Computed properties of Ag2ClI (P3m1)

Ag2ClI was derived from Cu2ClI (P3m1; itself made from CuCl by substitution) by replacing Cu by Ag.

The geometry is from PBEsol (VASP, 520 eV cutoff) under symmetry constraints. Single-point runs followed with G0W0@PBE (ABINIT) and rSCAN (Quantum ESPRESSO). Values from the machine-learned potential PET-MAD-S 1.6 follow a separate relaxation.

Computing times, on virtual CPUs of a shared server
Method | k-points | One run
PBEsol (VASP) | 8×8×4 | not given
rSCAN (Quantum ESPRESSO) | 8×8×4 | 4.8 min on 4 CPUs
PBE0 (PySCF) | 4×4×2 | not given
G0W0@PBE (ABINIT) | 4×4×2 | not given
PET-MAD-S 1.6 | n/a | under 1 s on 1 CPU
One run is the wall time to compute the 4-atom cell from scratch, at fixed geometry with those k-points, plus any analysis of its bands, orbitals and charges, which differs between methods.

The G0W0@PBE gap is rough, as its k-mesh is coarse. Spin-orbit coupling is left out of the properties listed below, though the crystal holds I. The formation energy's elemental references include the I2 molecule.

The crystal is trigonal (P3m1). Its primitive cell in POSCAR format:
Ag2ClI
1.0
4.3868 0 0
-2.1934 3.7991 0
0 0 7.0591
Cl Ag I
1 2 1
Direct
0 0 0.4921
0 0 0.8531
0.6667 0.3333 0.3991
0.6667 0.3333 0.0057

At 0 K, PBEsol finds a vibration that is very soft or unstable, though PBEsol in the program GPAW finds no imaginary vibration at the zone centre.

Property | Method and value
Band gap (eV) | PBEsol gives 0.81, G0W0@PBE gives 2.01, rSCAN gives 1.31
Formation energy (eV/atom) | PBEsol gives −0.360, PET-MAD-S 1.6 gives −0.497
Volume per atom (Å³) | PBEsol gives 29.41, PET-MAD-S 1.6 gives 31.05
Harmonic-mean electron mass (m_e) | PBEsol gives 0.208
Harmonic-mean hole mass (m_e) | PBEsol gives 0.47
Highest TO phonon at Γ (cm⁻¹) | PBEsol gives 187, PET-MAD-S 1.6 gives 182

In PBEsol the gap is direct; the valence edge is mainly I p and Ag d; the conduction edge is mainly Ag s. The tight-binding model GFN1-xTB disagrees on the harmonic-mean electron mass, giving 0.692 m_e.